Relaxed structures: COS

In COS, every S atom was replaced by Se or Te. Each began in the structure of COS, and the atoms and the lattice relaxed within its symmetry.

COS (R3m), relaxed in HSE06+D3 (VASP):
{"group": "R3m", "cell": {"a": 6.354, "c": 5.883}, "sites": [["C", "3a", 0, 0, 0.0009], ["O", "3a", 0, 0, 0.1983], ["S", "3a", 0, 0, 0.7379]]}

COS (R3m), relaxed in rVV10 (our DFT code):
{"group": "R3m", "cell": {"a": 6.018, "c": 5.797}, "sites": [["C", "3a", 0, 0, 0.0019], ["O", "3a", 0, 0, 0.204], ["S", "3a", 0, 0, 0.7312]]}

COS (R3m), relaxed in r2SCAN+D3(BJ) (our DFT code):
{"group": "R3m", "cell": {"a": 6.084, "c": 5.846}, "sites": [["C", "3a", 0, 0, 0.0017], ["O", "3a", 0, 0, 0.2], ["S", "3a", 0, 0, 0.7354]]}

COS (R3m), relaxed in PBEsol+D3(BJ) (GPAW):
{"group": "R3m", "cell": {"a": 5.961, "c": 5.768}, "sites": [["C", "3a", 0, 0, 0.0017], ["O", "3a", 0, 0, 0.2044], ["S", "3a", 0, 0, 0.7309]]}

COS (R3m), relaxed in vdW-DF3-opt1 (Quantum ESPRESSO):
{"group": "R3m", "cell": {"a": 5.928, "c": 5.77}, "sites": [["C", "3a", 0, 0, 0.002], ["O", "3a", 0, 0, 0.2045], ["S", "3a", 0, 0, 0.7306]]}

COSe (R3m), relaxed in HSE06+D3 (VASP):
{"group": "R3m", "cell": {"a": 6.642, "c": 6.032}, "sites": [["C", "3a", 0, 0, 0.0091], ["O", "3a", 0, 0, 0.2011], ["Se", "3a", 0, 0, 0.7269]]}

COSe (R3m), relaxed in rVV10 (our DFT code):
{"group": "R3m", "cell": {"a": 6.25, "c": 5.924}, "sites": [["C", "3a", 0, 0, 0.0103], ["O", "3a", 0, 0, 0.2078], ["Se", "3a", 0, 0, 0.7189]]}

COSe (R3m), relaxed in vdW-DF3-opt1 (Quantum ESPRESSO):
{"group": "R3m", "cell": {"a": 6.163, "c": 5.912}, "sites": [["C", "3a", 0, 0, 0.0096], ["O", "3a", 0, 0, 0.2069], ["Se", "3a", 0, 0, 0.7207]]}

COSe (R3m), relaxed in PBEsol+D3(BJ) (SIESTA):
{"group": "R3m", "cell": {"a": 6.065, "c": 5.83}, "sites": [["C", "3a", 0, 0, 0.0101], ["O", "3a", 0, 0, 0.2134], ["Se", "3a", 0, 0, 0.7136]]}

COTe (R3m), relaxed in HSE06+D3 (VASP):
{"group": "R3m", "cell": {"a": 7.054, "c": 6.309}, "sites": [["C", "3a", 0, 0, 0.0197], ["O", "3a", 0, 0, 0.203], ["Te", "3a", 0, 0, 0.7144]]}

COTe (R3m), relaxed in rVV10 (our DFT code):
{"group": "R3m", "cell": {"a": 6.629, "c": 6.202}, "sites": [["C", "3a", 0, 0, 0.0211], ["O", "3a", 0, 0, 0.2096], ["Te", "3a", 0, 0, 0.7064]]}

COTe (R3m), relaxed in PBEsol+D3(BJ) (GPAW):
{"group": "R3m", "cell": {"a": 6.396, "c": 6.102}, "sites": [["C", "3a", 0, 0, 0.0203], ["O", "3a", 0, 0, 0.2117], ["Te", "3a", 0, 0, 0.7051]]}

COTe (R3m), relaxed in vdW-DF3-opt1 (Quantum ESPRESSO):
{"group": "R3m", "cell": {"a": 6.552, "c": 6.186}, "sites": [["C", "3a", 0, 0, 0.0205], ["O", "3a", 0, 0, 0.2089], ["Te", "3a", 0, 0, 0.7077]]}

COSe (R3m), held on the lattice of COS, relaxed in HSE06+D3 (VASP):
{"group": "R3m", "cell": {"a": 6.356, "c": 5.882}, "sites": [["C", "3a", 0, 0, 0.0097], ["O", "3a", 0, 0, 0.2067], ["Se", "3a", 0, 0, 0.7207]]}

COSe (R3m), held on the lattice of COS, relaxed in rVV10 (our DFT code):
{"group": "R3m", "cell": {"a": 6.018, "c": 5.797}, "sites": [["C", "3a", 0, 0, 0.0108], ["O", "3a", 0, 0, 0.2127], ["Se", "3a", 0, 0, 0.7136]]}

COSe (R3m), held on the lattice of COS, relaxed in r2SCAN+D3(BJ) (our DFT code):
{"group": "R3m", "cell": {"a": 6.084, "c": 5.847}, "sites": [["C", "3a", 0, 0, 0.01], ["O", "3a", 0, 0, 0.2079], ["Se", "3a", 0, 0, 0.7191]]}

COSe (R3m), held on the lattice of COS, relaxed in vdW-DF3-opt1 (Quantum ESPRESSO):
{"group": "R3m", "cell": {"a": 5.928, "c": 5.77}, "sites": [["C", "3a", 0, 0, 0.0101], ["O", "3a", 0, 0, 0.2123], ["Se", "3a", 0, 0, 0.7146]]}
